Relaxed structures: V3Co

In V3Co, one V atom in 24 was replaced by As or Ir. All runs used one cell of 32 atoms, in which the atoms and the lattice relaxed.

As substituting for V in V3Co (Pm-3n), 1 in 24, relaxed in r2SCAN:
{"group": "I-4m2", "cell": {"a": 9.212, "c": 9.279}, "sites": [["As", "2d", 0, 0.5, 0.75], ["Co", "8i", 0, 0.2471, 0.8757], ["Co", "8i", 0, 0.2496, 0.3744], ["V", "2a", 0, 0, 0], ["V", "2b", 0, 0, 0.5], ["V", "2c", 0, 0.5, 0.25], ["V", "4e", 0, 0, 0.2504], ["V", "4f", 0, 0.5, 0.0104], ["V", "16j", 0.1252, 0.2506, 0.6251], ["V", "16j", 0.1258, 0.2502, 0.1258]]}

As substituting for V in V3Co (Pm-3n), 1 in 24, relaxed in PBEsol:
{"group": "I-4m2", "cell": {"a": 9.163, "c": 9.224}, "sites": [["As", "2d", 0, 0.5, 0.75], ["Co", "8i", 0, 0.2473, 0.8755], ["Co", "8i", 0, 0.2492, 0.3743], ["V", "2a", 0, 0, 0], ["V", "2b", 0, 0, 0.5], ["V", "2c", 0, 0.5, 0.25], ["V", "4e", 0, 0, 0.2503], ["V", "4f", 0, 0.5, 0.0102], ["V", "16j", 0.1252, 0.2506, 0.6252], ["V", "16j", 0.1258, 0.2502, 0.1257]]}

As substituting for V in V3Co (Pm-3n), 1 in 24, relaxed in HSE06:
{"group": "I-4m2", "cell": {"a": 9.153, "c": 9.226}, "sites": [["As", "2d", 0, 0.5, 0.75], ["Co", "8i", 0, 0.2476, 0.8754], ["Co", "8i", 0, 0.2501, 0.3744], ["V", "2a", 0, 0, 0], ["V", "2b", 0, 0, 0.5], ["V", "2c", 0, 0.5, 0.25], ["V", "4e", 0, 0, 0.2508], ["V", "4f", 0, 0.5, 0.0118], ["V", "16j", 0.125, 0.2508, 0.6252], ["V", "16j", 0.126, 0.2499, 0.1259]]}

Ir substituting for V in V3Co (Pm-3n), 1 in 24, relaxed in r2SCAN:
{"group": "I-4m2", "cell": {"a": 9.22, "c": 9.278}, "sites": [["Co", "8i", 0, 0.2464, 0.8803], ["Co", "8i", 0, 0.2509, 0.3764], ["Ir", "2d", 0, 0.5, 0.75], ["V", "2a", 0, 0, 0], ["V", "2b", 0, 0, 0.5], ["V", "2c", 0, 0.5, 0.25], ["V", "4e", 0, 0, 0.2506], ["V", "4f", 0, 0.5, 0.0067], ["V", "16j", 0.1255, 0.2519, 0.6258], ["V", "16j", 0.1259, 0.2503, 0.1267]]}

Ir substituting for V in V3Co (Pm-3n), 1 in 24, relaxed in PBEsol:
{"group": "I-4m2", "cell": {"a": 9.166, "c": 9.235}, "sites": [["Co", "8i", 0, 0.2463, 0.8803], ["Co", "8i", 0, 0.2506, 0.3759], ["Ir", "2d", 0, 0.5, 0.75], ["V", "2a", 0, 0, 0], ["V", "2b", 0, 0, 0.5], ["V", "2c", 0, 0.5, 0.25], ["V", "4e", 0, 0, 0.2506], ["V", "4f", 0, 0.5, 0.0071], ["V", "16j", 0.1253, 0.252, 0.6256], ["V", "16j", 0.1258, 0.2502, 0.1267]]}

Ir substituting for V in V3Co (Pm-3n), 1 in 24, relaxed in HSE06:
{"group": "I-4m2", "cell": {"a": 9.167, "c": 9.221}, "sites": [["Co", "8i", 0, 0.2464, 0.8808], ["Co", "8i", 0, 0.2517, 0.377], ["Ir", "2d", 0, 0.5, 0.75], ["V", "2a", 0, 0, 0], ["V", "2b", 0, 0, 0.5], ["V", "2c", 0, 0.5, 0.25], ["V", "4e", 0, 0, 0.251], ["V", "4f", 0, 0.5, 0.0079], ["V", "16j", 0.1256, 0.2522, 0.6261], ["V", "16j", 0.1262, 0.2502, 0.1266]]}
